CaAuAs (P-6m2)

CaAuAs was derived from CaAuAs (P63mc) by relaxing it anew from a structure of space group P-6m2.

How was it computed?
Structure relaxed by PBEsol in the program VASP. Also run on that structure: the hybrid HSE06 (VASP). Relaxed separately: the machine-learned potential PET-OMAD-S and mBEEF (VASP).

Computing times, on virtual CPUs of a shared Intel Xeon server
Method | k-points | One run
PBEsol (VASP) | 10×10×9 | not given
r2SCAN (GPAW) | 10×10×9 | 1.8 min on 2 CPUs
mBEEF (VASP) | 10×10×9 | not given
HSE06 (VASP) | 10×10×8 | not given
RPA@r2SCAN (VASP) | n/a | not given
PET-OMAD-S | n/a | under 1 s on 1 CPU
One run is the wall time to compute the 3-atom cell from scratch, at fixed geometry with those k-points, plus any analysis of its bands, orbitals and charges, which differs between methods. HSE06 (VASP) takes its exact exchange from every second k-point along each axis. The RPA's time for a cell covers about twenty starts of its program, on the primitive cell and several k-meshes, which count as one run.

The Fermi velocity is from interpolated bands, which at times puts it 10 to 20% too low. HSE06 tends to make a metal's bands too wide and its moments too large, so a GGA is often nearer to measurement. mBEEF is a meta-GGA that was fitted to molecules, solids and adsorption together. The density of states is a broadened average over interpolated bands, and can be 20% or more from the value at the Fermi level itself.

Where are the atoms?
{"space_group": "P-6m2 (No. 187)", "abc_angstrom": [4.333, 4.333, 4.1], "angles": [90, 90, 120], "sites": [["Ca", "1a", 0, 0, 0], ["As", "1f", 0.6667, 0.3333, 0.5], ["Au", "1d", 0.3333, 0.6667, 0.5]]}

What is known of its stability?
At 0 K, PET-OMAD-S finds no imaginary vibration in a supercell of 24 atoms. In PBEsol another structure, of space group P63mc, lies 38 meV/atom lower. The RPA's numerical error is about 5 meV per atom in a crystal with a clear gap and 15 in one without, or at times three times that, so it doesn't resolve smaller differences. In RPA@r2SCAN (VASP), at the PBEsol geometry and so with some strain energy, this crystal's formation energy from the elements is −0.839 eV/atom, and another structure, of space group P63mc, lies 52 meV/atom lower.

What does the calculation predict?
Property | PBEsol | HSE06 | PET-OMAD-S | mBEEF
Formation energy (eV/atom) | −0.848 | n/a | −0.833 | −1.017
Volume per atom (Å³) | 22.22 | n/a | 22.14 | 22.81
Bulk modulus (GPa) | n/a | n/a | 66 | n/a
Density of states at E_F (states/eV per atom) | 0.29 | 0.17 | n/a | 0.24
Mean Fermi velocity (10⁵ m/s) | 4.6 | 6.0 | n/a | 4.6

It has no band gap in PBEsol, and the states at the Fermi level are mainly As p, Au p and Ca d. It has none in HSE06 either.

What has been measured?
A sample of this composition has been made, with a cell that fits P63/mmc (Malick et al., 2022).